Relaxed structures: Cd2ZnSTe2

In Cd2ZnSTe2, every Zn atom was replaced by Mg or Hg. Each began in the structure of Cd2ZnSTe2, and the atoms and the lattice relaxed within its symmetry.

Cd2ZnSTe2 (Imm2), relaxed in r2SCAN (our DFT code):
{"group": "Imm2", "cell": {"a": 4.332, "b": 4.398, "c": 18.531}, "sites": [["Cd", "2b", 0, 0.5, 0.3374], ["Cd", "2b", 0, 0.5, 0.6479], ["S", "2a", 0, 0, 0.5744], ["Te", "2a", 0, 0, 0.244], ["Te", "2a", 0, 0, 0.9337], ["Zn", "2b", 0, 0.5, 0.0127]]}

Cd2ZnSTe2 (Imm2), relaxed in PBEsol (our DFT code):
{"group": "Imm2", "cell": {"a": 4.294, "b": 4.357, "c": 18.356}, "sites": [["Cd", "2b", 0, 0.5, 0.3373], ["Cd", "2b", 0, 0.5, 0.648], ["S", "2a", 0, 0, 0.5745], ["Te", "2a", 0, 0, 0.244], ["Te", "2a", 0, 0, 0.9334], ["Zn", "2b", 0, 0.5, 0.0128]]}

Cd2MgSTe2 (Imm2), relaxed in r2SCAN (our DFT code):
{"group": "Imm2", "cell": {"a": 4.458, "b": 4.482, "c": 18.528}, "sites": [["Cd", "2a", 0, 0, 0.3352], ["Cd", "2a", 0, 0, 0.6506], ["Mg", "2a", 0, 0, 0.0159], ["S", "2b", 0, 0.5, 0.5783], ["Te", "2b", 0, 0.5, 0.2427], ["Te", "2b", 0, 0.5, 0.9274]]}

Cd2MgSTe2 (Imm2), relaxed in PBEsol (our DFT code):
{"group": "Imm2", "cell": {"a": 4.439, "b": 4.439, "c": 18.337}, "sites": [["Cd", "2a", 0, 0, 0.3489], ["Cd", "2a", 0, 0, 0.6651], ["Mg", "2a", 0, 0, 0.9837], ["S", "2b", 0, 0.5, 0.9211], ["Te", "2b", 0, 0.5, 0.2575], ["Te", "2b", 0, 0.5, 0.5737]]}

Cd2HgSTe2 (Imm2), relaxed in PBEsol (our DFT code):
{"group": "Imm2", "cell": {"a": 4.458, "b": 4.459, "c": 18.675}, "sites": [["Cd", "2a", 0, 0, 0.3329], ["Cd", "2a", 0, 0, 0.6534], ["Hg", "2a", 0, 0, 0.0127], ["S", "2b", 0, 0.5, 0.5848], ["Te", "2b", 0, 0.5, 0.2434], ["Te", "2b", 0, 0.5, 0.9228]]}

Cd2HgSTe2 (Imm2), relaxed in LDA (Quantum ESPRESSO):
{"group": "Imm2", "cell": {"a": 4.414, "b": 4.417, "c": 18.499}, "sites": [["Cd", "2a", 0, 0, 0.3467], ["Cd", "2a", 0, 0, 0.6672], ["Hg", "2a", 0, 0, 0.9867], ["S", "2b", 0, 0.5, 0.9152], ["Te", "2b", 0, 0.5, 0.2568], ["Te", "2b", 0, 0.5, 0.5775]]}
